Relaxed structures: CoSi2

In CoSi2, one Si atom in 32 was replaced by Fe or Ni. All runs used one cell of 48 atoms, in which the atoms and the lattice relaxed.

CoSi2 (Fm-3m), relaxed in HSE03:
{"group": "Fm-3m", "cell": {"a": 5.301}, "sites": [["Co", "4a", 0, 0, 0], ["Si", "8c", 0.25, 0.25, 0.25]]}

Fe substituting for Si in CoSi2 (Fm-3m), 1 in 32, spin-polarized, relaxed in r2SCAN:
{"group": "I-43m", "cell": {"a": 10.638}, "sites": [["Co", "8c", 0.1248, 0.1248, 0.1248], ["Co", "24g", 0.125, 0.3749, 0.3749], ["Fe", "2a", 0, 0, 0], ["Si", "6b", 0, 0, 0.5], ["Si", "8c", 0.2497, 0.2497, 0.2497], ["Si", "12d", 0, 0.25, 0.5], ["Si", "12e", 0, 0, 0.2506], ["Si", "24g", 0.0002, 0.2506, 0.7494]]}

Fe substituting for Si in CoSi2 (Fm-3m), 1 in 32, spin-polarized, relaxed in PBEsol:
{"group": "I-43m", "cell": {"a": 10.623}, "sites": [["Co", "8c", 0.1238, 0.1238, 0.1238], ["Co", "24g", 0.1247, 0.1247, 0.6256], ["Fe", "2a", 0, 0, 0], ["Si", "6b", 0, 0, 0.5], ["Si", "8c", 0.2492, 0.2492, 0.2492], ["Si", "12d", 0, 0.25, 0.5], ["Si", "12e", 0, 0, 0.2492], ["Si", "24g", 0.0003, 0.2508, 0.2508]]}

Ni substituting for Si in CoSi2 (Fm-3m), 1 in 32, relaxed in r2SCAN:
{"group": "I-43m", "cell": {"a": 10.629}, "sites": [["Co", "8c", 0.125, 0.125, 0.125], ["Co", "24g", 0.125, 0.125, 0.6256], ["Ni", "2a", 0, 0, 0], ["Si", "6b", 0, 0, 0.5], ["Si", "8c", 0.2489, 0.2489, 0.2489], ["Si", "12d", 0, 0.25, 0.5], ["Si", "12e", 0, 0, 0.2497], ["Si", "24g", 0.0001, 0.2509, 0.2509]]}

Ni substituting for Si in CoSi2 (Fm-3m), 1 in 32, relaxed in PBEsol:
{"group": "I-43m", "cell": {"a": 10.623}, "sites": [["Co", "8c", 0.1256, 0.1256, 0.1256], ["Co", "24g", 0.1248, 0.1248, 0.6259], ["Ni", "2a", 0, 0, 0], ["Si", "6b", 0, 0, 0.5], ["Si", "8c", 0.2493, 0.2493, 0.2493], ["Si", "12d", 0, 0.25, 0.5], ["Si", "12e", 0, 0, 0.2485], ["Si", "24g", 0.0003, 0.2511, 0.2511]]}

Ni substituting for Si in CoSi2 (Fm-3m), 1 in 32, relaxed in HSE06:
{"group": "I-43m", "cell": {"a": 10.594}, "sites": [["Co", "8c", 0.125, 0.125, 0.125], ["Co", "24g", 0.1251, 0.1251, 0.6257], ["Ni", "2a", 0, 0, 0], ["Si", "6b", 0, 0, 0.5], ["Si", "8c", 0.2488, 0.2488, 0.2488], ["Si", "12d", 0, 0.25, 0.5], ["Si", "12e", 0, 0, 0.2502], ["Si", "24g", 0.0003, 0.2511, 0.7489]]}

Ni substituting for Si in CoSi2 (Fm-3m), 1 in 32, relaxed in HSE03:
{"group": "I-43m", "cell": {"a": 10.602}, "sites": [["Co", "8c", 0.1253, 0.1253, 0.1253], ["Co", "24g", 0.1251, 0.1251, 0.6256], ["Ni", "2a", 0, 0, 0], ["Si", "6b", 0, 0, 0.5], ["Si", "8c", 0.249, 0.249, 0.249], ["Si", "12d", 0, 0.25, 0.5], ["Si", "12e", 0, 0, 0.2498], ["Si", "24g", 0.0003, 0.2511, 0.7489]]}
